Relaxed structures: SiBr4

A uniaxial stress strained SiBr4 along [001]. Positive strain is tensile. The atoms and the rest of the lattice relaxed, so that the only stress is the imposed one.

SiBr4 (P21/c), relaxed in LDA (CP2K):
{"group": "P2_1/c", "cell": {"a": 9.677, "b": 6.454, "c": 9.802, "beta": 101.7}, "sites": [["Br", "4e", 0.0732, 0.5826, 0.6981], ["Br", "4e", 0.1914, 0.1015, 0.5779], ["Br", "4e", 0.3075, 0.5862, 0.4574], ["Br", "4e", 0.4344, 0.0748, 0.3107], ["Si", "4e", 0.2518, 0.0764, 0.1356]]}

SiBr4 (P21/c), -1.5% uniaxial strain along [001], relaxed in r2SCAN+D3(BJ) (VASP):
{"group": "P2_1/c", "cell": {"a": 10.068, "b": 6.718, "c": 10.012, "beta": 101.86}, "sites": [["Br", "4e", 0.0811, 0.5793, 0.6991], ["Br", "4e", 0.1931, 0.1176, 0.5828], ["Br", "4e", 0.3045, 0.5805, 0.4637], ["Br", "4e", 0.4282, 0.0716, 0.3088], ["Si", "4e", 0.252, 0.0739, 0.1385]]}

SiBr4 (P21/c), -1.5% uniaxial strain along [001], relaxed in rev-vdW-DF2 (VASP):
{"group": "P2_1/c", "cell": {"a": 9.985, "b": 6.682, "c": 9.935, "beta": 101.7}, "sites": [["Br", "4e", 0.0784, 0.5811, 0.6988], ["Br", "4e", 0.1919, 0.1124, 0.5804], ["Br", "4e", 0.3061, 0.5825, 0.4595], ["Br", "4e", 0.4315, 0.073, 0.3101], ["Si", "4e", 0.2523, 0.0747, 0.1372]]}

SiBr4 (P21/c), -1.5% uniaxial strain along [001], relaxed in LDA (CP2K):
{"group": "P2_1/c", "cell": {"a": 9.689, "b": 6.49, "c": 9.658, "beta": 101.39}, "sites": [["Br", "4e", 0.0741, 0.583, 0.6989], ["Br", "4e", 0.1912, 0.1041, 0.5768], ["Br", "4e", 0.3086, 0.5863, 0.4544], ["Br", "4e", 0.4348, 0.0753, 0.3114], ["Si", "4e", 0.2522, 0.0758, 0.1351]]}

SiBr4 (P21/c), -0.75% uniaxial strain along [001], relaxed in r2SCAN+D3(BJ) (VASP):
{"group": "P2_1/c", "cell": {"a": 10.067, "b": 6.698, "c": 10.089, "beta": 102.04}, "sites": [["Br", "4e", 0.0807, 0.5793, 0.6986], ["Br", "4e", 0.1932, 0.1163, 0.5836], ["Br", "4e", 0.304, 0.5805, 0.4653], ["Br", "4e", 0.4279, 0.0712, 0.3087], ["Si", "4e", 0.2517, 0.0741, 0.1389]]}

SiBr4 (P21/c), -0.75% uniaxial strain along [001], relaxed in rev-vdW-DF2 (VASP):
{"group": "P2_1/c", "cell": {"a": 9.98, "b": 6.662, "c": 10.01, "beta": 101.87}, "sites": [["Br", "4e", 0.0779, 0.5811, 0.6983], ["Br", "4e", 0.192, 0.111, 0.581], ["Br", "4e", 0.3057, 0.5822, 0.4609], ["Br", "4e", 0.4312, 0.0725, 0.3098], ["Si", "4e", 0.252, 0.075, 0.1374]]}

SiBr4 (P21/c), -0.75% uniaxial strain along [001], relaxed in LDA (CP2K):
{"group": "P2_1/c", "cell": {"a": 9.681, "b": 6.472, "c": 9.731, "beta": 101.54}, "sites": [["Br", "4e", 0.0736, 0.5829, 0.6984], ["Br", "4e", 0.1913, 0.1029, 0.5773], ["Br", "4e", 0.3081, 0.5864, 0.4558], ["Br", "4e", 0.4346, 0.0749, 0.3109], ["Si", "4e", 0.252, 0.076, 0.1352]]}

SiBr4 (P21/c), +0.75% uniaxial strain along [001], relaxed in r2SCAN+D3(BJ) (VASP):
{"group": "P2_1/c", "cell": {"a": 10.064, "b": 6.662, "c": 10.241, "beta": 102.38}, "sites": [["Br", "4e", 0.0798, 0.5796, 0.6976], ["Br", "4e", 0.1931, 0.1143, 0.5848], ["Br", "4e", 0.3032, 0.5808, 0.4684], ["Br", "4e", 0.4273, 0.0706, 0.3082], ["Si", "4e", 0.2511, 0.0743, 0.1395]]}

SiBr4 (P21/c), +0.75% uniaxial strain along [001], relaxed in rev-vdW-DF2 (VASP):
{"group": "P2_1/c", "cell": {"a": 9.975, "b": 6.63, "c": 10.162, "beta": 102.18}, "sites": [["Br", "4e", 0.0771, 0.5813, 0.6974], ["Br", "4e", 0.1921, 0.1092, 0.5823], ["Br", "4e", 0.3049, 0.5823, 0.4639], ["Br", "4e", 0.4305, 0.0717, 0.3092], ["Si", "4e", 0.2515, 0.075, 0.138]]}

SiBr4 (P21/c), +0.75% uniaxial strain along [001], relaxed in LDA (CP2K):
{"group": "P2_1/c", "cell": {"a": 9.668, "b": 6.44, "c": 9.878, "beta": 101.82}, "sites": [["Br", "4e", 0.0727, 0.5833, 0.6975], ["Br", "4e", 0.1913, 0.1011, 0.5783], ["Br", "4e", 0.3072, 0.5868, 0.4587], ["Br", "4e", 0.434, 0.0741, 0.3102], ["Si", "4e", 0.2515, 0.076, 0.1357]]}

SiBr4 (P21/c), +1.5% uniaxial strain along [001], relaxed in r2SCAN+D3(BJ) (VASP):
{"group": "P2_1/c", "cell": {"a": 10.073, "b": 6.646, "c": 10.317, "beta": 102.61}, "sites": [["Br", "4e", 0.0795, 0.5794, 0.6973], ["Br", "4e", 0.193, 0.1129, 0.5859], ["Br", "4e", 0.3027, 0.5801, 0.4703], ["Br", "4e", 0.4268, 0.0705, 0.3085], ["Si", "4e", 0.2508, 0.0748, 0.1403]]}

SiBr4 (P21/c), +1.5% uniaxial strain along [001], relaxed in rev-vdW-DF2 (VASP):
{"group": "P2_1/c", "cell": {"a": 9.977, "b": 6.613, "c": 10.237, "beta": 102.37}, "sites": [["Br", "4e", 0.0767, 0.5815, 0.6971], ["Br", "4e", 0.192, 0.1083, 0.5831], ["Br", "4e", 0.3045, 0.5823, 0.4658], ["Br", "4e", 0.4301, 0.0713, 0.3094], ["Si", "4e", 0.2512, 0.075, 0.1386]]}

SiBr4 (P21/c), +1.5% uniaxial strain along [001], relaxed in LDA (CP2K):
{"group": "P2_1/c", "cell": {"a": 9.662, "b": 6.425, "c": 9.951, "beta": 101.97}, "sites": [["Br", "4e", 0.0723, 0.5837, 0.697], ["Br", "4e", 0.1913, 0.1005, 0.5788], ["Br", "4e", 0.3069, 0.5871, 0.4603], ["Br", "4e", 0.4337, 0.0737, 0.3099], ["Si", "4e", 0.2512, 0.0758, 0.136]]}

SiBr4 (P21/c), +1.5% uniaxial strain along [001], other dimensions held, relaxed in r2SCAN+D3(BJ) (VASP):
{"group": "P2_1/c", "cell": {"a": 10.066, "b": 6.682, "c": 10.317, "beta": 102.33}, "sites": [["Br", "4e", 0.0797, 0.5793, 0.6975], ["Br", "4e", 0.1932, 0.1154, 0.5851], ["Br", "4e", 0.3031, 0.5808, 0.4698], ["Br", "4e", 0.4269, 0.0706, 0.3072], ["Si", "4e", 0.251, 0.074, 0.1397]]}

SiBr4 (P21/c), +1.5% uniaxial strain along [001], other dimensions held, relaxed in rev-vdW-DF2 (VASP):
{"group": "P2_1/c", "cell": {"a": 9.985, "b": 6.646, "c": 10.237, "beta": 102.2}, "sites": [["Br", "4e", 0.0771, 0.581, 0.6973], ["Br", "4e", 0.1922, 0.11, 0.5828], ["Br", "4e", 0.3046, 0.5822, 0.4655], ["Br", "4e", 0.43, 0.0717, 0.3086], ["Si", "4e", 0.2513, 0.0749, 0.1383]]}

SiBr4 (P21/c), +1.5% uniaxial strain along [001], other dimensions held, relaxed in LDA (CP2K):
{"group": "P2_1/c", "cell": {"a": 9.685, "b": 6.454, "c": 9.952, "beta": 101.89}, "sites": [["Br", "4e", 0.0729, 0.5832, 0.6975], ["Br", "4e", 0.1915, 0.1021, 0.5791], ["Br", "4e", 0.3068, 0.587, 0.4604], ["Br", "4e", 0.4336, 0.0737, 0.3097], ["Si", "4e", 0.2514, 0.0755, 0.1362]]}
